Relaxed structures: Ba2FeNbO6

The amount of F in Ba2FeNbO6 was varied, by putting it in place of one O atom (next to 1 Nb) in cells of 20 and 10 atoms. In each cell the atoms and the lattice relaxed.

F substituting for O (next to 1 Nb) in Ba2FeNbO6 (P4/mmm), 8.33% F, spin-polarized, relaxed in PBE (VASP):
20
Lattice="-4.0237 0 -4.0237 -4.0237 0 4.0237 4.0237 8.628 0" pbc="T T T"
O -4.024 0.001 -2.024
Ba -2.012 1.932 -2.012
O 0 4.286 -1.985
Ba -2.012 6.726 -2.012
O -6.048 0.001 0
O -2 0.001 0
Fe -4.024 0.068 0
O -4.024 2.33 0
F 0 2.284 0
Nb -4.024 4.291 0
O -1.985 4.286 0
O 1.985 4.286 0
Nb 0 4.495 0
O -4.024 6.267 0
O 0 6.351 0
Fe -4.024 8.475 0
O -4.024 0.001 2.024
Ba -2.012 1.932 2.012
O 0 4.286 1.985
Ba -2.012 6.726 2.012

F substituting for O (next to 1 Nb) in Ba2FeNbO6 (P4/mmm), 16.7% F, spin-polarized, relaxed in PBE (VASP):
10
Lattice="4.0217 0 0 0 0 -4.0217 0 8.7612 0" pbc="T T T"
O 0 0.003 -2.011
Ba 2.011 1.908 -2.011
O 0 4.339 -2.011
Ba 2.011 6.885 -2.011
O 2.011 0.003 0
F 0 2.346 0
O 2.011 4.339 0
Nb 0 4.547 0
O 0 6.414 0
Fe 0 8.641 0
